Relaxed structures: Cd2SSe

Films of Cd2SSe with (11-20) faces were cut to different thicknesses. Each has the bulk's composition, and bare surfaces. The in-plane lattice was held at the bulk's, and all atoms relaxed.

The (11-20) surface of Cd2SSe (P3m1), 4.2 Å film, relaxed in r2SCAN (VASP):
8
Lattice="6.9369 0 0 0 7.3659 0 0 0 15.1077" pbc="T T F"
Se 0.984 6.124 6.198
S 4.467 1.236 6.421
Cd 6.795 0.866 7.202
Cd 3.363 6.506 7.151
Cd 6.795 4.549 7.906
Cd 3.363 2.823 7.956
S 4.467 4.919 8.686
Se 0.984 2.441 8.91

The (11-20) surface of Cd2SSe (P3m1), 6.3 Å film, relaxed in r2SCAN (VASP):
12
Lattice="6.9369 0 0 0 7.3659 0 0 0 17.2155" pbc="T T F"
Se 0.899 5.933 6.263
S 4.378 1.361 6.427
Cd 6.744 0.823 6.847
Cd 3.314 6.551 6.9
Se 0.981 2.407 8.608
Cd 3.71 2.505 8.608
Cd 0.103 4.949 8.608
S 4.424 4.998 8.608
Cd 3.314 6.551 10.316
Cd 6.744 0.823 10.369
S 4.378 1.361 10.789
Se 0.899 5.933 10.952

The (11-20) surface of Cd2SSe (P3m1), 8.4 Å film, relaxed in r2SCAN (VASP):
16
Lattice="6.9369 0 0 0 7.3659 0 0 0 19.3232" pbc="T T F"
Se 0.895 5.998 6.168
S 4.368 1.302 6.433
Cd 6.722 0.812 6.974
Cd 3.265 6.534 7.02
Cd 0.036 4.919 8.401
Cd 3.643 2.506 8.51
S 4.403 4.962 8.642
Se 0.948 2.431 8.677
Se 0.948 6.114 10.647
S 4.403 1.279 10.681
Cd 3.643 6.189 10.813
Cd 0.036 1.236 10.922
Cd 3.265 2.851 12.303
Cd 6.722 4.495 12.349
S 4.368 4.985 12.891
Se 0.895 2.315 13.155
